Cubic Ag3AuCl4 from first principles

This crystal was built from CuCl (R3m) by replacing 75% of the Cu by Ag in an ordered pattern, then replacing Cu by Au.

Structure relaxed by PBE in the program VASP. Also run on that structure: the hybrid B3LYP (PySCF). Relaxed separately: the machine-learned potential PET-OMat-S.

Computing times, on virtual CPUs of a shared server
Method | k-points | One run
PBE (VASP) | 5×5×5 | not given
r2SCAN+D3(BJ) (GPAW) | 5×5×5 | 3.4 min on 8 CPUs
B3LYP (PySCF) | 3×3×3 | not given
PET-OMat-S | n/a | under 1 s on 1 CPU
One run is the wall time to compute the 8-atom cell from scratch, at fixed geometry with those k-points, plus any analysis of its bands, orbitals and charges, which differs between methods.

A machine-learned potential finds that this structure, once disturbed, distorts and gains at least 84 meV per atom.

The crystal is cubic (P-43m). Its primitive cell in JSON:
{"lattice_angstrom": [[4.2734, -2.4673, 3.4892], [0.0, 4.9345, 3.4892], [-4.2734, -2.4673, 3.4892]], "species": ["Cl", "Cl", "Cl", "Cl", "Ag", "Ag", "Ag", "Au"], "fractional": [[0.2426, 0.2404, 0.2426], [0.2426, 0.7426, 0.7404], [0.7404, 0.7426, 0.2426], [0.7404, 0.2404, 0.7404], [0.9915, 0.9915, 0.9915], [0.9915, 0.4915, 0.4915], [0.4915, 0.4915, 0.9915], [0.4915, 0.9915, 0.4915]]}

At 0 K, PBE finds it unstable, with imaginary vibration at the zone centre (down to 34i cm⁻¹).

Method | Band gap (eV) | Formation energy (eV/atom) | Volume per atom (Å³) | Harmonic-mean electron mass (m_e)
PBE | 0.73 | −0.317 | 27.59 | 0.247
B3LYP | 2.04 | n/a | n/a | n/a
PET-OMat-S | n/a | −0.440 | 27.59 | n/a

In PBE the gap is direct; the valence edge is mainly Cl p, Au d and Ag d; the conduction edge is mainly Ag s, Au s and Cl s. The tight-binding model GFN1-xTB disagrees on the harmonic-mean electron mass, giving 0.795 m_e.